Relaxed structures: WP2

Hydrostatic pressure was applied to WP2. The atoms and the lattice relaxed at each pressure.

WP2 (C2/m), at 1.5 GPa, relaxed in r2SCAN (VASP):
{"group": "C2/m", "cell": {"a": 8.461, "b": 3.181, "c": 7.461, "beta": 119.29}, "sites": [["P", "4i", 0.1001, 0.5, 0.4007], ["P", "4i", 0.138, 0, 0.0249], ["W", "4i", 0.1583, 0, 0.7069]]}

WP2 (C2/m), at 1.5 GPa, relaxed in PBE (VASP):
{"group": "C2/m", "cell": {"a": 8.507, "b": 3.178, "c": 7.494, "beta": 119.24}, "sites": [["P", "4i", 0.1006, 0.5, 0.3995], ["P", "4i", 0.1381, 0, 0.0246], ["W", "4i", 0.1579, 0, 0.7066]]}

WP2 (C2/m), at 3 GPa, relaxed in r2SCAN (VASP):
{"group": "C2/m", "cell": {"a": 8.443, "b": 3.17, "c": 7.448, "beta": 119.29}, "sites": [["P", "4i", 0.1004, 0.5, 0.4007], ["P", "4i", 0.1378, 0, 0.0247], ["W", "4i", 0.1583, 0, 0.7069]]}

WP2 (C2/m), at 3 GPa, relaxed in PBE (VASP):
{"group": "C2/m", "cell": {"a": 8.488, "b": 3.167, "c": 7.48, "beta": 119.24}, "sites": [["P", "4i", 0.1008, 0.5, 0.3994], ["P", "4i", 0.138, 0, 0.0244], ["W", "4i", 0.1579, 0, 0.7066]]}

WP2 (C2/m), at 4.5 GPa, relaxed in r2SCAN (VASP):
{"group": "C2/m", "cell": {"a": 8.425, "b": 3.16, "c": 7.435, "beta": 119.29}, "sites": [["P", "4i", 0.1006, 0.5, 0.4007], ["P", "4i", 0.1377, 0, 0.0245], ["W", "4i", 0.1583, 0, 0.7069]]}

WP2 (C2/m), at 4.5 GPa, relaxed in PBE (VASP):
{"group": "C2/m", "cell": {"a": 8.47, "b": 3.156, "c": 7.466, "beta": 119.25}, "sites": [["P", "4i", 0.1011, 0.5, 0.3994], ["P", "4i", 0.1378, 0, 0.0242], ["W", "4i", 0.158, 0, 0.7066]]}

WP2 (C2/m), at 6 GPa, relaxed in r2SCAN (VASP):
{"group": "C2/m", "cell": {"a": 8.408, "b": 3.15, "c": 7.422, "beta": 119.3}, "sites": [["P", "4i", 0.1009, 0.5, 0.4007], ["P", "4i", 0.1376, 0, 0.0243], ["W", "4i", 0.1584, 0, 0.7069]]}

WP2 (C2/m), at 6 GPa, relaxed in PBE (VASP):
{"group": "C2/m", "cell": {"a": 8.453, "b": 3.146, "c": 7.452, "beta": 119.26}, "sites": [["P", "4i", 0.1013, 0.5, 0.3993], ["P", "4i", 0.1377, 0, 0.0241], ["W", "4i", 0.158, 0, 0.7066]]}
